Cubic Zr2SiN4 from first principles

Zr2SiN4 was built from Ge2SiN4 (Fd-3m; itself made from Ge3N4 by substitution) by replacing Ge by Zr.

VASP relaxed the cell in r2SCAN, with PBE PAW potentials (N, Si, Zr_sv), a 520 eV cutoff, Gaussian smearing of 0.1 eV. A copy was also relaxed with PBEsol (VASP) and the machine-learned potential MACE-MPA-0.

Computing times, on virtual CPUs of a shared Intel Xeon server
Method | k-points | One run
r2SCAN (VASP) | 6×6×6 | 3.4 min on 1 CPU
PBEsol (VASP) | 6×6×6 | 1.8 min on 1 CPU
HSEsol (VASP) | 4×4×4 | 17 min on 16 CPUs
MACE-MPA-0 | n/a | under 1 s on 1 CPU
One run is the wall time to compute the 14-atom cell from scratch, at fixed geometry with those k-points, plus any analysis of its bands, orbitals and charges, which differs between methods.

A machine-learned potential finds that this structure, once disturbed, distorts and gains at least 11 meV per atom. The density of states is a broadened average over interpolated bands, and can be 20% or more from the value at the Fermi level itself.

The crystal is cubic (Fd-3m). Its primitive cell in extended XYZ format, in Å:
14
Lattice="0 4.3571 4.3571 4.3571 0 4.3571 4.3571 4.3571 0" pbc="T T T"
N 5.481 3.233 5.481
N 5.411 5.411 7.66
N 7.66 7.66 7.66
N 7.66 5.411 5.411
N 3.233 3.233 3.233
N 3.233 5.481 5.481
N 5.411 7.66 5.411
N 5.481 5.481 3.233
Si 0 0 0
Si 2.179 2.179 2.179
Zr 5.446 5.446 5.446
Zr 5.446 3.268 3.268
Zr 3.268 3.268 5.446
Zr 3.268 5.446 3.268

Formation energy (eV/atom): r2SCAN gives −1.374, PBEsol gives −1.291, MACE-MPA-0 gives −1.194
Volume per atom (Å³): r2SCAN gives 11.82, PBEsol gives 11.69, MACE-MPA-0 gives 11.89
Bulk modulus (GPa): r2SCAN gives 241, PBEsol gives 239, MACE-MPA-0 gives 231
Density of states within 0.4 eV of E_F (states/eV per atom): r2SCAN gives 0.25, PBEsol gives 0.28
Shear modulus (GPa): r2SCAN gives 143, PBEsol gives 129, MACE-MPA-0 gives 117

It has no band gap in r2SCAN, and the states at the Fermi level are mainly N p.

At 0 K, MACE-MPA-0 finds it unstable, with imaginary vibration at the zone centre (down to 47i cm⁻¹).